Relaxed structures: Hf2Pd3Ag

In Hf2Pd3Ag, every Hf atom was replaced by Sc or Nb. Each began in the structure of Hf2Pd3Ag, and the atoms and the lattice relaxed within its symmetry.

Hf2Pd3Ag (P4mm), relaxed in r2SCAN (VASP):
{"group": "P4mm", "cell": {"a": 3.435, "c": 8.714}, "sites": [["Ag", "1b", 0.5, 0.5, 0.8176], ["Hf", "1a", 0, 0, 0.0001], ["Hf", "1b", 0.5, 0.5, 0.4813], ["Pd", "1a", 0, 0, 0.3249], ["Pd", "1a", 0, 0, 0.6486], ["Pd", "1b", 0.5, 0.5, 0.1444]]}

Hf2Pd3Ag (P4mm), relaxed in PBEsol (VASP):
{"group": "P4mm", "cell": {"a": 3.416, "c": 8.619}, "sites": [["Ag", "1b", 0.5, 0.5, 0.8174], ["Hf", "1a", 0, 0, 0.9992], ["Hf", "1b", 0.5, 0.5, 0.4815], ["Pd", "1a", 0, 0, 0.3243], ["Pd", "1a", 0, 0, 0.6492], ["Pd", "1b", 0.5, 0.5, 0.1453]]}

Hf2Pd3Ag (P4mm), relaxed in rMS-RPBEl (VASP):
{"group": "P4mm", "cell": {"a": 3.434, "c": 8.697}, "sites": [["Ag", "1b", 0.5, 0.5, 0.8177], ["Hf", "1a", 0, 0, 0], ["Hf", "1b", 0.5, 0.5, 0.4814], ["Pd", "1a", 0, 0, 0.3244], ["Pd", "1a", 0, 0, 0.6483], ["Pd", "1b", 0.5, 0.5, 0.1449]]}

Hf2Pd3Ag (P4mm), relaxed in LDA (SIESTA):
{"group": "P4mm", "cell": {"a": 3.382, "c": 8.544}, "sites": [["Ag", "1b", 0.5, 0.5, 0.817], ["Hf", "1a", 0, 0, 0.999], ["Hf", "1b", 0.5, 0.5, 0.4815], ["Pd", "1a", 0, 0, 0.3239], ["Pd", "1a", 0, 0, 0.6491], ["Pd", "1b", 0.5, 0.5, 0.1464]]}

Sc2Pd3Ag (P4mm), relaxed in PBEsol (VASP):
{"group": "P4mm", "cell": {"a": 3.382, "c": 8.801}, "sites": [["Ag", "1b", 0.5, 0.5, 0.8167], ["Pd", "1a", 0, 0, 0.3239], ["Pd", "1a", 0, 0, 0.649], ["Pd", "1b", 0.5, 0.5, 0.1457], ["Sc", "1a", 0, 0, 0.0007], ["Sc", "1b", 0.5, 0.5, 0.4809]]}

Sc2Pd3Ag (P4mm), relaxed in rMS-RPBEl (VASP):
{"group": "P4mm", "cell": {"a": 3.431, "c": 8.886}, "sites": [["Ag", "1b", 0.5, 0.5, 0.8162], ["Pd", "1a", 0, 0, 0.3236], ["Pd", "1a", 0, 0, 0.6496], ["Pd", "1b", 0.5, 0.5, 0.1461], ["Sc", "1a", 0, 0, 0.9996], ["Sc", "1b", 0.5, 0.5, 0.4819]]}

Sc2Pd3Ag (P4mm), relaxed in LDA (SIESTA):
{"group": "P4mm", "cell": {"a": 3.342, "c": 8.709}, "sites": [["Ag", "1b", 0.5, 0.5, 0.8169], ["Pd", "1a", 0, 0, 0.3238], ["Pd", "1a", 0, 0, 0.6484], ["Pd", "1b", 0.5, 0.5, 0.1463], ["Sc", "1a", 0, 0, 0.0007], ["Sc", "1b", 0.5, 0.5, 0.4808]]}

Nb2Pd3Ag (P4mm), unstable to distortion according to a learned potential, relaxed in PBEsol (VASP):
{"group": "P4mm", "cell": {"a": 3.351, "c": 8.464}, "sites": [["Ag", "1b", 0.5, 0.5, 0.8152], ["Nb", "1a", 0, 0, 0.9958], ["Nb", "1b", 0.5, 0.5, 0.4816], ["Pd", "1a", 0, 0, 0.3223], ["Pd", "1a", 0, 0, 0.6494], ["Pd", "1b", 0.5, 0.5, 0.1526]]}

Nb2Pd3Ag (P4mm), unstable to distortion according to a learned potential, relaxed in rMS-RPBEl (VASP):
{"group": "P4mm", "cell": {"a": 3.374, "c": 8.507}, "sites": [["Ag", "1b", 0.5, 0.5, 0.8154], ["Nb", "1a", 0, 0, 0.9964], ["Nb", "1b", 0.5, 0.5, 0.4814], ["Pd", "1a", 0, 0, 0.3226], ["Pd", "1a", 0, 0, 0.6486], ["Pd", "1b", 0.5, 0.5, 0.1525]]}

Nb2Pd3Ag (P4mm), unstable to distortion according to a learned potential, relaxed in LDA (SIESTA):
{"group": "P4mm", "cell": {"a": 3.326, "c": 8.424}, "sites": [["Ag", "1b", 0.5, 0.5, 0.8153], ["Nb", "1a", 0, 0, 0.996], ["Nb", "1b", 0.5, 0.5, 0.4814], ["Pd", "1a", 0, 0, 0.3213], ["Pd", "1a", 0, 0, 0.6494], ["Pd", "1b", 0.5, 0.5, 0.1535]]}

Nb2Pd3Ag (P4mm), held on the lattice of Hf2Pd3Ag, relaxed in r2SCAN (VASP):
{"group": "P4mm", "cell": {"a": 3.435, "c": 8.715}, "sites": [["Ag", "1b", 0.5, 0.5, 0.8155], ["Nb", "1a", 0, 0, 0.999], ["Nb", "1b", 0.5, 0.5, 0.4806], ["Pd", "1a", 0, 0, 0.3239], ["Pd", "1a", 0, 0, 0.646], ["Pd", "1b", 0.5, 0.5, 0.1519]]}

Nb2Pd3Ag (P4mm), held on the lattice of Hf2Pd3Ag, relaxed in PBEsol (VASP):
{"group": "P4mm", "cell": {"a": 3.416, "c": 8.619}, "sites": [["Ag", "1b", 0.5, 0.5, 0.8156], ["Nb", "1a", 0, 0, 0.998], ["Nb", "1b", 0.5, 0.5, 0.481], ["Pd", "1a", 0, 0, 0.323], ["Pd", "1a", 0, 0, 0.6471], ["Pd", "1b", 0.5, 0.5, 0.1522]]}

Nb2Pd3Ag (P4mm), held on the lattice of Hf2Pd3Ag, relaxed in rMS-RPBEl (VASP):
{"group": "P4mm", "cell": {"a": 3.434, "c": 8.697}, "sites": [["Ag", "1b", 0.5, 0.5, 0.8158], ["Nb", "1a", 0, 0, 0.9993], ["Nb", "1b", 0.5, 0.5, 0.4808], ["Pd", "1a", 0, 0, 0.3234], ["Pd", "1a", 0, 0, 0.6456], ["Pd", "1b", 0.5, 0.5, 0.152]]}

Nb2Pd3Ag (P4mm), held on the lattice of Hf2Pd3Ag, relaxed in LDA (SIESTA):
{"group": "P4mm", "cell": {"a": 3.383, "c": 8.544}, "sites": [["Ag", "1b", 0.5, 0.5, 0.8158], ["Nb", "1a", 0, 0, 0.9977], ["Nb", "1b", 0.5, 0.5, 0.4808], ["Pd", "1a", 0, 0, 0.3219], ["Pd", "1a", 0, 0, 0.6477], ["Pd", "1b", 0.5, 0.5, 0.1529]]}
